Relaxed structures: Y4P3Se

In Y4P3Se, one Y atom in 16 (next to 5 P and 1 Se) was replaced by Hf or Bi. All runs used one cell of 32 atoms, in which the atoms and the lattice relaxed.

Y4P3Se (I4/mmm), relaxed in PBEsol:
{"group": "I4/mmm", "cell": {"a": 5.619, "c": 11.256}, "sites": [["P", "2a", 0, 0, 0], ["P", "4d", 0, 0.5, 0.25], ["Se", "2b", 0, 0, 0.5], ["Y", "4c", 0, 0.5, 0], ["Y", "4e", 0, 0, 0.2434]]}

Y4P3Se (I4/mmm), relaxed in r2SCAN+SOC:
{"group": "I4/mmm", "cell": {"a": 5.693, "c": 11.401}, "sites": [["P", "2a", 0, 0, 0], ["P", "4d", 0, 0.5, 0.25], ["Se", "2b", 0, 0, 0.5], ["Y", "4c", 0, 0.5, 0], ["Y", "4e", 0, 0, 0.2426]]}

Y4P3Se (I4/mmm), relaxed in HSE06:
{"group": "I4/mmm", "cell": {"a": 5.674, "c": 11.363}, "sites": [["P", "2a", 0, 0, 0], ["P", "4d", 0, 0.5, 0.25], ["Se", "2b", 0, 0, 0.5], ["Y", "4c", 0, 0.5, 0], ["Y", "4e", 0, 0, 0.2426]]}

Hf substituting for Y (next to 5 P and 1 Se) in Y4P3Se (I4/mmm), 1 in 16, relaxed in r2SCAN:
{"group": "I4mm", "cell": {"a": 8.006, "c": 22.708}, "sites": [["Hf", "2a", 0, 0, 0.8825], ["P", "2a", 0, 0, 0.4997], ["P", "2a", 0, 0, 0.9961], ["P", "4b", 0, 0.5, 0.2502], ["P", "8c", 0.2417, 0.2417, 0.8752], ["P", "8c", 0.2499, 0.2499, 0.1249], ["Se", "2a", 0, 0, 0.25], ["Se", "2a", 0, 0, 0.754], ["Se", "4b", 0, 0.5, 0.4998], ["Y", "2a", 0, 0, 0.1193], ["Y", "2a", 0, 0, 0.3789], ["Y", "2a", 0, 0, 0.6215], ["Y", "4b", 0, 0.5, 0.1284], ["Y", "4b", 0, 0.5, 0.3716], ["Y", "8c", 0.2493, 0.2493, 0.7498], ["Y", "8c", 0.25, 0.25, 0.4996]]}

Hf substituting for Y (next to 5 P and 1 Se) in Y4P3Se (I4/mmm), 1 in 16, relaxed in PBEsol:
{"group": "I4mm", "cell": {"a": 7.905, "c": 22.421}, "sites": [["Hf", "2a", 0, 0, 0.8817], ["P", "2a", 0, 0, 0.4999], ["P", "2a", 0, 0, 0.9963], ["P", "4b", 0, 0.5, 0.2502], ["P", "8c", 0.242, 0.242, 0.8751], ["P", "8c", 0.2499, 0.2499, 0.1249], ["Se", "2a", 0, 0, 0.2498], ["Se", "2a", 0, 0, 0.7542], ["Se", "4b", 0, 0.5, 0.4997], ["Y", "2a", 0, 0, 0.1197], ["Y", "2a", 0, 0, 0.3785], ["Y", "2a", 0, 0, 0.6222], ["Y", "4b", 0, 0.5, 0.128], ["Y", "4b", 0, 0.5, 0.3719], ["Y", "8c", 0.2494, 0.2494, 0.7497], ["Y", "8c", 0.2499, 0.2499, 0.4998]]}

Hf substituting for Y (next to 5 P and 1 Se) in Y4P3Se (I4/mmm), 1 in 16, relaxed in r2SCAN+SOC:
{"group": "I4mm", "cell": {"a": 8.005, "c": 22.705}, "sites": [["Hf", "2a", 0, 0, 0.8825], ["P", "2a", 0, 0, 0.4997], ["P", "2a", 0, 0, 0.9961], ["P", "4b", 0, 0.5, 0.2502], ["P", "8c", 0.2416, 0.2416, 0.8752], ["P", "8c", 0.2499, 0.2499, 0.1249], ["Se", "2a", 0, 0, 0.25], ["Se", "2a", 0, 0, 0.7541], ["Se", "4b", 0, 0.5, 0.4998], ["Y", "2a", 0, 0, 0.1193], ["Y", "2a", 0, 0, 0.3789], ["Y", "2a", 0, 0, 0.6215], ["Y", "4b", 0, 0.5, 0.1284], ["Y", "4b", 0, 0.5, 0.3716], ["Y", "8c", 0.2493, 0.2493, 0.7498], ["Y", "8c", 0.25, 0.25, 0.4996]]}

Hf substituting for Y (next to 5 P and 1 Se) in Y4P3Se (I4/mmm), 1 in 16, relaxed in HSE06:
{"group": "I4mm", "cell": {"a": 7.979, "c": 22.63}, "sites": [["Hf", "2a", 0, 0, 0.8821], ["P", "2a", 0, 0, 0.4997], ["P", "2a", 0, 0, 0.9963], ["P", "4b", 0, 0.5, 0.2502], ["P", "8c", 0.242, 0.242, 0.8752], ["P", "8c", 0.2499, 0.2499, 0.1249], ["Se", "2a", 0, 0, 0.25], ["Se", "2a", 0, 0, 0.754], ["Se", "4b", 0, 0.5, 0.4998], ["Y", "2a", 0, 0, 0.1193], ["Y", "2a", 0, 0, 0.3789], ["Y", "2a", 0, 0, 0.6215], ["Y", "4b", 0, 0.5, 0.1283], ["Y", "4b", 0, 0.5, 0.3717], ["Y", "8c", 0.2493, 0.2493, 0.7499], ["Y", "8c", 0.25, 0.25, 0.9996]]}

Bi substituting for Y (next to 5 P and 1 Se) in Y4P3Se (I4/mmm), 1 in 16, relaxed in r2SCAN:
{"group": "I4mm", "cell": {"a": 8.07, "c": 22.869}, "sites": [["Bi", "2a", 0, 0, 0.8849], ["P", "2a", 0, 0, 0.0014], ["P", "2a", 0, 0, 0.5001], ["P", "4b", 0, 0.5, 0.2496], ["P", "8c", 0.2476, 0.2476, 0.3748], ["P", "8c", 0.2497, 0.2497, 0.1246], ["Se", "2a", 0, 0, 0.2506], ["Se", "2a", 0, 0, 0.7481], ["Se", "4b", 0, 0.5, 0.4994], ["Y", "2a", 0, 0, 0.1231], ["Y", "2a", 0, 0, 0.3794], ["Y", "2a", 0, 0, 0.6212], ["Y", "4b", 0, 0.5, 0.1284], ["Y", "4b", 0, 0.5, 0.3704], ["Y", "8c", 0.2482, 0.2482, 0.5007], ["Y", "8c", 0.2496, 0.2496, 0.7488]]}

Bi substituting for Y (next to 5 P and 1 Se) in Y4P3Se (I4/mmm), 1 in 16, relaxed in PBEsol:
{"group": "I4mm", "cell": {"a": 7.969, "c": 22.581}, "sites": [["Bi", "2a", 0, 0, 0.8841], ["P", "2a", 0, 0, 0.002], ["P", "2a", 0, 0, 0.5001], ["P", "4b", 0, 0.5, 0.2496], ["P", "8c", 0.2474, 0.2474, 0.3747], ["P", "8c", 0.2498, 0.2498, 0.1246], ["Se", "2a", 0, 0, 0.2507], ["Se", "2a", 0, 0, 0.7487], ["Se", "4b", 0, 0.5, 0.4994], ["Y", "2a", 0, 0, 0.1236], ["Y", "2a", 0, 0, 0.3791], ["Y", "2a", 0, 0, 0.6214], ["Y", "4b", 0, 0.5, 0.128], ["Y", "4b", 0, 0.5, 0.3708], ["Y", "8c", 0.2484, 0.2484, 0.5006], ["Y", "8c", 0.2498, 0.2498, 0.7488]]}

Bi substituting for Y (next to 5 P and 1 Se) in Y4P3Se (I4/mmm), 1 in 16, relaxed in r2SCAN+SOC:
{"group": "I4mm", "cell": {"a": 8.072, "c": 22.87}, "sites": [["Bi", "2a", 0, 0, 0.8854], ["P", "2a", 0, 0, 0.0016], ["P", "2a", 0, 0, 0.5001], ["P", "4b", 0, 0.5, 0.2496], ["P", "8c", 0.2473, 0.2473, 0.3748], ["P", "8c", 0.2497, 0.2497, 0.1245], ["Se", "2a", 0, 0, 0.2505], ["Se", "2a", 0, 0, 0.7479], ["Se", "4b", 0, 0.5, 0.4994], ["Y", "2a", 0, 0, 0.1233], ["Y", "2a", 0, 0, 0.3794], ["Y", "2a", 0, 0, 0.6212], ["Y", "4b", 0, 0.5, 0.1284], ["Y", "4b", 0, 0.5, 0.3704], ["Y", "8c", 0.2481, 0.2481, 0.5007], ["Y", "8c", 0.2496, 0.2496, 0.7488]]}

Bi substituting for Y (next to 5 P and 1 Se) in Y4P3Se (I4/mmm), 1 in 16, relaxed in HSE06:
{"group": "I4mm", "cell": {"a": 8.042, "c": 22.789}, "sites": [["Bi", "2a", 0, 0, 0.8847], ["P", "2a", 0, 0, 0.0013], ["P", "2a", 0, 0, 0.5001], ["P", "4b", 0, 0.5, 0.2496], ["P", "8c", 0.248, 0.248, 0.3749], ["P", "8c", 0.2497, 0.2497, 0.1246], ["Se", "2a", 0, 0, 0.2506], ["Se", "2a", 0, 0, 0.7483], ["Se", "4b", 0, 0.5, 0.4994], ["Y", "2a", 0, 0, 0.1231], ["Y", "2a", 0, 0, 0.3794], ["Y", "2a", 0, 0, 0.6213], ["Y", "4b", 0, 0.5, 0.1284], ["Y", "4b", 0, 0.5, 0.3705], ["Y", "8c", 0.2483, 0.2483, 0.5007], ["Y", "8c", 0.2496, 0.2496, 0.7488]]}
